Monoclinic SrLaAsSe from first principles

This crystal was derived from SrLaAsSe (R3m) by rearranging the As and Se atoms into a pattern of space group C2.

Method
VASP relaxed the cell in HSE06, with PBE PAW potentials (As, Se, Sr_sv, La), a 450 eV cutoff, Gaussian smearing of 0.02 eV, 25% exact exchange screened at 0.2 1/Å, and energies, forces and stresses corrected to twice the k-points along each axis by r2SCAN's change. A copy was also relaxed with r2SCAN (VASP).

Computing times, on virtual CPUs of a shared Intel Xeon server
Method | k-points | One run
HSE06 (VASP) | 2×2×2 | 6.8 min on 16 CPUs
r2SCAN (VASP) | 4×4×4 | 6.3 min on 16 CPUs
TPSSh (VASP) | 2×2×2 | 7.7 min on 16 CPUs
One run is the wall time to compute the 16-atom cell from scratch, at fixed geometry with those k-points, plus any analysis of its bands, orbitals and charges, which differs between methods. Semilocal runs correct the energies, forces and stresses of HSE06 (VASP) for a coarse k-mesh, and a single run's time leaves them out.

The HSE06 k-mesh is coarse, which can put its gap about 0.05 eV off.

Structure
data_SrLaAsSe
_symmetry_space_group_name_H-M 'C2'
_symmetry_Int_Tables_number 5
_cell_length_a 15.277
_cell_length_b 8.813
_cell_length_c 8.822
_cell_angle_alpha 90
_cell_angle_beta 125.16
_cell_angle_gamma 90
loop_
_atom_site_label
_atom_site_fract_x
_atom_site_fract_y
_atom_site_fract_z
As1 0.255 0.4991 0.2668
As2 0.0054 0.2523 0.2662
Se1 0.0027 0.7493 0.2589
Se2 0.2538 0.0002 0.2598
Sr1 0 0.0065 0
Sr2 0.2526 0.7499 0.0027
Sr3 0 0.4961 0
La1 0.2456 0.2499 0.4956
La2 0 0.4892 0.5
La3 0 0.0069 0.5

Properties
Method | Band gap (eV) | Formation energy (eV/atom) | Volume per atom (Å³)
HSE06 | 0.78 | −1.973 | 30.34
r2SCAN | 0.60 | −2.046 | 30.53

In HSE06 the gap is direct in this ordered cell; the valence edge is mainly As p; the conduction edge is mainly La d and Sr d. PBEsol in the program VASP disagrees on the band gap, giving 0.17 eV. All-electron LDA in the program FLEUR disagrees on the band gap, giving 0.24 eV.

Stability
At 0 K, the machine-learned potential PET-MAD-S 1.6+D3(BJ) finds no imaginary vibration at the zone centre. In HSE06 another ordering, of space group R3m, lies 10 meV/atom lower.